Relaxed structures: B12AsP

One point defect at a time was put into B12AsP: B vacancy (site 3 of 4); B-on-P antisite; As-on-P antisite. The perfect cell has 56 atoms. Its lattice was held, and the atoms relaxed.

A neutral B vacancy (site 3 of 4) in B12AsP (R3m), 56-atom cell, spin-polarized, relaxed in r2SCAN (VASP):
55
Lattice="0 6.9938 3.9565 -6.0568 -3.4969 3.9565 6.0568 -3.4969 3.9565" pbc="T T T"
B 0.108 -1.118 1.39
B 1.022 0.466 1.39
P 3.035 -1.752 3.136
P -3.04 -1.77 3.162
P 0.013 3.518 3.162
B -4.653 -2.698 3.646
B -1.398 -2.689 3.602
B 1.415 -2.688 3.609
B 4.622 -2.668 3.603
B -3.055 0.105 3.61
B 3.036 0.119 3.609
B -1.618 2.593 3.61
B 1.63 2.555 3.602
B 0.01 5.378 3.646
B -1.65 0.953 4.244
B 0 -1.918 4.264
B 1.661 0.959 4.264
As 0.009 -0.005 4.766
B -0.94 -2.956 5.343
B 0.92 -2.955 5.338
B -3.022 0.657 5.343
B 3.019 0.681 5.338
B -3.974 2.294 5.34
B -2.08 2.288 5.343
B 2.09 2.292 5.343
B 0.008 -4.585 5.362
B 3.974 2.285 5.362
B -3.949 -2.309 6.491
B -2.066 -2.301 6.512
B 2.008 -2.288 6.515
B -3.014 -0.668 6.504
B 2.986 -0.595 6.515
B -0.929 2.944 6.504
B 0.96 2.94 6.512
B 0.025 4.575 6.491
B 3.732 -2.155 6.619
P -0.018 0.01 7.111
B -1.616 -0.949 7.58
B 1.593 -0.92 7.591
B 0.014 1.874 7.58
B -1.647 -2.557 8.247
B -3.018 -0.17 8.234
B -4.635 2.676 8.199
B -1.362 2.699 8.234
B 1.391 2.705 8.247
B -0.048 -5.496 8.308
B 1.626 -2.552 8.256
B 3.023 -0.132 8.256
B 4.736 2.789 8.308
As -3.009 1.737 8.732
As -0.019 -3.561 8.773
As 3.074 1.797 8.773
B -0.956 -0.533 10.484
B 0.934 -0.539 10.464
B -0.016 1.095 10.484

A neutral B vacancy (site 3 of 4) in B12AsP (R3m), 56-atom cell, spin-polarized, relaxed in PBEsol (GPAW):
55
Lattice="0 6.9836 3.9386 -6.048 -3.4918 3.9386 6.048 -3.4918 3.9386" pbc="T T T"
B 0.109 -1.117 1.39
B 1.022 0.464 1.39
P 3.023 -1.746 3.13
P -3.039 -1.769 3.154
P 0.013 3.516 3.154
B -4.65 -2.695 3.631
B -1.397 -2.688 3.585
B 1.408 -2.687 3.595
B 4.607 -2.66 3.597
B -3.047 0.11 3.581
B 3.031 0.124 3.595
B -1.619 2.584 3.581
B 1.629 2.554 3.585
B 0.009 5.374 3.631
B -0.003 -1.917 4.244
B -1.648 0.951 4.209
B 1.659 0.961 4.244
As 0.009 -0.005 4.74
B 0.006 -4.572 5.346
B -0.937 -2.952 5.323
B 0.915 -2.951 5.318
B -3.013 0.658 5.314
B 3.013 0.683 5.318
B -3.962 2.288 5.316
B -2.076 2.281 5.314
B 2.088 2.288 5.323
B 3.962 2.281 5.346
B -3.939 -2.3 6.461
B -2.065 -2.295 6.481
B 2.013 -2.279 6.477
B 3.747 -2.163 6.543
B -3.007 -0.668 6.47
B 2.98 -0.604 6.477
B -0.925 2.938 6.47
B 0.955 2.936 6.481
B 0.022 4.561 6.461
P -0.018 0.01 7.084
B -1.614 -0.948 7.549
B 0.014 1.872 7.549
B 1.593 -0.92 7.554
B -1.645 -2.551 8.212
B 1.628 -2.548 8.212
B -3.014 -0.171 8.197
B 3.021 -0.136 8.212
B -4.63 2.673 8.163
B -1.359 2.696 8.197
B 1.387 2.7 8.212
B -0.048 -5.493 8.287
B 4.733 2.788 8.287
As -0.016 -3.555 8.73
As -3.004 1.734 8.692
As 3.071 1.791 8.73
B -0.959 -0.53 10.445
B 0.926 -0.534 10.415
B -0.02 1.096 10.445

A neutral B-on-P antisite in B12AsP (R3m), 56-atom cell, relaxed in r2SCAN (VASP):
{"group": "R3m", "cell": {"a": 12.114, "c": 11.87}, "sites": [["As", "3a", 0, 0, 0.4212], ["As", "9b", 0.0004, 0.5002, 0.4046], ["B", "3a", 0, 0, 0.5958], ["B", "9b", 0.0517, 0.1035, 0.1177], ["B", "9b", 0.0775, 0.1549, 0.9715], ["B", "9b", 0.0907, 0.1814, 0.3611], ["B", "9b", 0.1032, 0.0516, 0.882], ["B", "9b", 0.1035, 0.5517, 0.8824], ["B", "9b", 0.1516, 0.0758, 0.0277], ["B", "9b", 0.1698, 0.0849, 0.6372], ["B", "9b", 0.2195, 0.439, 0.4494], ["B", "18c", 0.0126, 0.2567, 0.3047], ["B", "18c", 0.0507, 0.4479, 0.1175], ["B", "18c", 0.0928, 0.411, 0.3601], ["B", "18c", 0.1158, 0.3876, 0.2148], ["P", "9b", 0.1667, 0.3335, 0.933]]}

A neutral B-on-P antisite in B12AsP (R3m), 56-atom cell, relaxed in PBEsol (GPAW):
{"group": "R3m", "cell": {"a": 12.096, "c": 11.816}, "sites": [["As", "3a", 0, 0, 0.4224], ["As", "9b", 0.0004, 0.5002, 0.4042], ["B", "3a", 0, 0, 0.5974], ["B", "9b", 0.0515, 0.1031, 0.1181], ["B", "9b", 0.0774, 0.1547, 0.9716], ["B", "9b", 0.0906, 0.1812, 0.3612], ["B", "9b", 0.1028, 0.0514, 0.8817], ["B", "9b", 0.1032, 0.5516, 0.882], ["B", "9b", 0.1514, 0.0757, 0.0277], ["B", "9b", 0.1691, 0.0846, 0.6368], ["B", "9b", 0.2194, 0.4389, 0.4497], ["B", "18c", 0.0128, 0.2568, 0.3047], ["B", "18c", 0.0502, 0.4481, 0.1176], ["B", "18c", 0.0931, 0.4111, 0.3599], ["B", "18c", 0.1162, 0.3872, 0.2145], ["P", "9b", 0.1667, 0.3335, 0.9336]]}

A neutral As-on-P antisite in B12AsP (R3m), 56-atom cell, relaxed in r2SCAN (VASP):
{"group": "R3m", "cell": {"a": 12.114, "c": 11.87}, "sites": [["As", "3a", 0, 0, 0.4005], ["As", "3a", 0, 0, 0.6007], ["As", "9b", 0, 0.5, 0.4044], ["B", "9b", 0.0518, 0.1035, 0.1174], ["B", "9b", 0.0773, 0.1546, 0.9711], ["B", "9b", 0.0909, 0.1818, 0.3603], ["B", "9b", 0.1046, 0.5523, 0.8815], ["B", "9b", 0.1046, 0.0523, 0.8815], ["B", "9b", 0.1512, 0.0756, 0.0274], ["B", "9b", 0.1836, 0.0918, 0.6394], ["B", "9b", 0.2176, 0.4352, 0.4515], ["B", "18c", 0.0115, 0.2552, 0.3046], ["B", "18c", 0.0531, 0.4486, 0.1179], ["B", "18c", 0.0899, 0.4073, 0.3615], ["B", "18c", 0.1142, 0.3843, 0.2154], ["P", "9b", 0.1667, 0.3334, 0.9329]]}

A neutral As-on-P antisite in B12AsP (R3m), 56-atom cell, relaxed in PBEsol (GPAW):
{"group": "R3m", "cell": {"a": 12.096, "c": 11.816}, "sites": [["As", "3a", 0, 0, 0.4003], ["As", "3a", 0, 0, 0.6013], ["As", "9b", 0, 0.5, 0.4042], ["B", "9b", 0.0516, 0.1032, 0.1176], ["B", "9b", 0.0772, 0.1544, 0.9711], ["B", "9b", 0.091, 0.182, 0.3602], ["B", "9b", 0.1042, 0.0521, 0.8812], ["B", "9b", 0.1042, 0.5521, 0.8812], ["B", "9b", 0.151, 0.0755, 0.0273], ["B", "9b", 0.1838, 0.0919, 0.6394], ["B", "9b", 0.2174, 0.4349, 0.4518], ["B", "18c", 0.0117, 0.2553, 0.3046], ["B", "18c", 0.053, 0.4488, 0.1182], ["B", "18c", 0.09, 0.4072, 0.3615], ["B", "18c", 0.1144, 0.3841, 0.215], ["P", "9b", 0.1667, 0.3333, 0.9335]]}
